Relaxed structures: WMo3SSe7

In WMo3SSe7, one Mo atom in 12 (site 1 of 3) was replaced by Fe or Sb. All runs used one cell of 48 atoms, in which the atoms and the lattice relaxed.

WMo3SSe7 (Pm), relaxed in r2SCAN+rVV10:
{"group": "Pm", "cell": {"a": 5.692, "b": 3.288, "c": 13.05, "beta": 90.01}, "sites": [["Mo", "1a", 0.1667, 0, 0.7492], ["Mo", "1b", 0.3289, 0.5, 0.253], ["Mo", "1b", 0.6665, 0.5, 0.7489], ["S", "1a", 0.1661, 0, 0.3688], ["Se", "1a", 0.1671, 0, 0.1234], ["Se", "1a", 0.8331, 0, 0.8765], ["Se", "1a", 0.8338, 0, 0.6216], ["Se", "1b", 0.3326, 0.5, 0.6215], ["Se", "1b", 0.3335, 0.5, 0.8765], ["Se", "1b", 0.6666, 0.5, 0.1265], ["Se", "1b", 0.6668, 0.5, 0.3807], ["W", "1a", 0.8383, 0, 0.2533]]}

WMo3SSe7 (Pm), relaxed in rVV10:
{"group": "Pm", "cell": {"a": 5.779, "b": 3.338, "c": 13.074, "beta": 90.01}, "sites": [["Mo", "1a", 0.1668, 0, 0.7491], ["Mo", "1b", 0.3286, 0.5, 0.2532], ["Mo", "1b", 0.6664, 0.5, 0.7488], ["S", "1a", 0.1662, 0, 0.3703], ["Se", "1a", 0.1673, 0, 0.1214], ["Se", "1a", 0.8331, 0, 0.8784], ["Se", "1a", 0.8339, 0, 0.6195], ["Se", "1b", 0.3325, 0.5, 0.6193], ["Se", "1b", 0.3336, 0.5, 0.8785], ["Se", "1b", 0.6664, 0.5, 0.1248], ["Se", "1b", 0.6666, 0.5, 0.383], ["W", "1a", 0.8386, 0, 0.2536]]}

Fe substituting for Mo (site 1 of 3) in WMo3SSe7 (Pm), 1 in 12, spin-polarized, relaxed in r2SCAN+rVV10:
48
Lattice="-5.6818 6.5933 -0.0006 -5.6818 -6.5933 -0.0006 5.6836 0 13.0102" pbc="T T T"
Se -4.73 -3.293 1.603
Se -7.571 -1.646 1.642
Se -1.896 -1.649 1.643
Se -10.413 0 1.598
Se -4.73 0 1.608
Se -7.571 1.646 1.642
Se -1.896 1.649 1.643
Se -4.73 3.293 1.603
Mo -3.813 -4.945 3.289
W -6.601 -3.297 3.297
Mo -3.812 -1.648 3.297
W -6.601 0 3.301
W -0.918 0 3.294
Mo -3.812 1.648 3.297
W -6.601 3.297 3.297
Mo -3.813 4.945 3.289
S -4.737 -3.299 4.803
S -4.738 0 4.808
S 0.946 0 4.798
S -4.737 3.299 4.803
Se -7.578 -1.649 4.959
Se -1.888 -1.646 4.96
Se -7.578 1.649 4.959
Se -1.888 1.646 4.96
Se -0.956 -3.307 8.06
Se -3.783 -1.629 8.051
Se -6.643 0 8.092
Se -3.783 1.629 8.051
Se -0.956 3.307 8.06
Se 1.845 -1.624 8.154
Se -0.828 0 8.189
Se 1.845 1.624 8.154
Mo -1.89 -4.916 9.742
Mo 0.913 -3.375 9.745
Mo -1.915 -1.701 9.74
Mo -4.716 0 9.745
Fe 1.043 0 9.744
Mo -1.915 1.701 9.74
Mo 0.913 3.375 9.745
Mo -1.89 4.916 9.742
Se 1.849 -1.626 11.331
Se -0.833 0 11.295
Se 1.849 1.626 11.331
Se -0.961 -3.307 11.426
Se -3.778 -1.629 11.433
Se 4.716 0 11.395
Se -3.778 1.629 11.433
Se -0.961 3.307 11.426

Fe substituting for Mo (site 1 of 3) in WMo3SSe7 (Pm), 1 in 12, spin-polarized, relaxed in rVV10:
48
Lattice="-5.7661 6.6899 -0.0006 -5.7661 -6.6899 -0.0006 5.768 0 13.0408" pbc="T T T"
Se -4.799 -3.341 1.58
Se -7.685 -1.67 1.622
Se -1.925 -1.673 1.623
Se -10.567 0 1.575
Se -4.8 0 1.586
Se -7.685 1.67 1.622
Se -1.925 1.673 1.623
Se -4.799 3.341 1.58
Mo -3.872 -5.018 3.299
W -6.698 -3.345 3.308
Mo -3.871 -1.672 3.308
W -6.698 0 3.313
W -0.931 0 3.305
Mo -3.871 1.672 3.308
W -6.698 3.345 3.308
Mo -3.872 5.018 3.299
S -4.807 -3.347 4.833
S -4.808 0 4.838
S 0.959 0 4.828
S -4.807 3.347 4.833
Se -7.693 -1.674 5.001
Se -1.918 -1.669 5.001
Se -7.693 1.674 5.001
Se -1.918 1.669 5.001
Se -3.84 -1.654 8.042
Se -3.84 1.654 8.042
Se -0.97 -3.359 8.054
Se 1.871 -1.643 8.144
Se -6.739 0 8.082
Se 1.871 1.643 8.144
Se -0.97 3.359 8.054
Se -0.83 0 8.188
Mo -1.924 -4.997 9.764
Mo 0.929 -3.422 9.768
Mo -1.945 -1.724 9.762
Mo -4.786 0 9.767
Fe 1.073 0 9.767
Mo -1.945 1.724 9.762
Mo 0.929 3.422 9.768
Mo -1.924 4.997 9.764
Se -0.837 0 11.338
Se 1.875 -1.645 11.385
Se 4.788 0 11.45
Se 1.875 1.645 11.385
Se -0.976 -3.358 11.476
Se -3.833 -1.654 11.486
Se -3.833 1.654 11.486
Se -0.976 3.358 11.476

Sb substituting for Mo (site 1 of 3) in WMo3SSe7 (Pm), 1 in 12, spin-polarized, relaxed in r2SCAN+rVV10:
48
Lattice="-5.758 6.6569 0.0018 -5.758 -6.6569 0.0018 5.7511 0 12.9764" pbc="T T T"
Se -4.797 -3.33 1.608
Se -1.918 -1.664 1.648
Se -10.557 0 1.612
Se -4.798 0 1.602
Se -1.918 1.664 1.648
Se -4.797 3.33 1.608
Se -7.679 -1.665 1.652
Se -7.679 1.665 1.652
Mo -3.867 -4.993 3.287
W -6.687 -3.328 3.291
Mo -3.867 -1.664 3.283
W -6.687 0 3.289
W -0.93 0 3.291
Mo -3.867 1.664 3.283
W -6.687 3.328 3.291
Mo -3.867 4.993 3.287
S -4.803 -3.327 4.784
S -4.804 0 4.781
S 0.955 0 4.787
S -4.803 3.327 4.784
Se -7.674 -1.664 4.94
Se -1.92 -1.665 4.936
Se -7.674 1.664 4.94
Se -1.92 1.665 4.936
Se -0.928 -3.267 8.048
Se -3.896 -1.628 8.014
Se -3.896 1.628 8.014
Se -0.928 3.267 8.048
Se -3.751 -4.842 8.067
Se -6.743 0 8.098
Se -1.117 0 8.078
Se -3.751 4.842 8.067
Mo -1.819 -4.888 9.72
Mo 0.95 -3.448 9.722
Mo -2.045 -1.711 9.72
Mo -4.789 0 9.724
Sb 0.965 0 9.718
Mo -2.045 1.711 9.72
Mo 0.95 3.448 9.722
Mo -1.819 4.888 9.72
Se 4.77 0 11.345
Se -0.932 -3.266 11.395
Se 2.011 -1.813 11.373
Se -3.89 -1.628 11.429
Se -1.119 0 11.364
Se -3.89 1.628 11.429
Se 2.011 1.813 11.373
Se -0.932 3.266 11.395

Sb substituting for Mo (site 1 of 3) in WMo3SSe7 (Pm), 1 in 12, spin-polarized, relaxed in rVV10 (doubtful):
48
Lattice="-5.8615 6.7637 0.0074 -5.8615 -6.7637 0.0074 5.8419 0 12.9782" pbc="T T T"
Se -4.884 -3.384 1.587
Se -7.82 -1.692 1.638
Se -1.954 -1.69 1.628
Se -10.748 0 1.599
Se -4.885 0 1.577
Se -7.82 1.692 1.638
Se -1.954 1.69 1.628
Se -4.884 3.384 1.587
Mo -3.939 -5.072 3.297
W -6.805 -3.382 3.303
Mo -3.94 -1.691 3.289
W -6.805 0 3.299
W -0.945 0 3.3
Mo -3.94 1.691 3.289
W -6.805 3.382 3.303
Mo -3.939 5.072 3.297
S -4.889 -3.379 4.81
S -4.891 0 4.804
S 0.972 0 4.809
S -4.889 3.379 4.81
Se -7.811 -1.691 4.979
Se -1.957 -1.692 4.97
Se -7.811 1.691 4.979
Se -1.957 1.692 4.97
Se -3.8 -4.915 8.046
Se -0.938 -3.298 8.03
Se -3.992 -1.654 7.992
Se -1.194 0 8.041
Se -3.992 1.654 7.992
Se -0.938 3.298 8.03
Se -3.8 4.915 8.046
Se -6.889 0 8.087
Mo -1.858 -4.944 9.726
Mo 0.974 -3.491 9.726
Mo -2.106 -1.724 9.726
Mo -4.907 0 9.733
Sb 0.934 0 9.725
Mo -2.106 1.724 9.726
Mo 0.974 3.491 9.726
Mo -1.858 4.944 9.726
Se -0.94 -3.297 11.423
Se 2.069 -1.849 11.408
Se -1.196 0 11.415
Se 4.832 0 11.367
Se 2.069 1.849 11.408
Se -0.94 3.297 11.423
Se -3.983 -1.654 11.466
Se -3.983 1.654 11.466
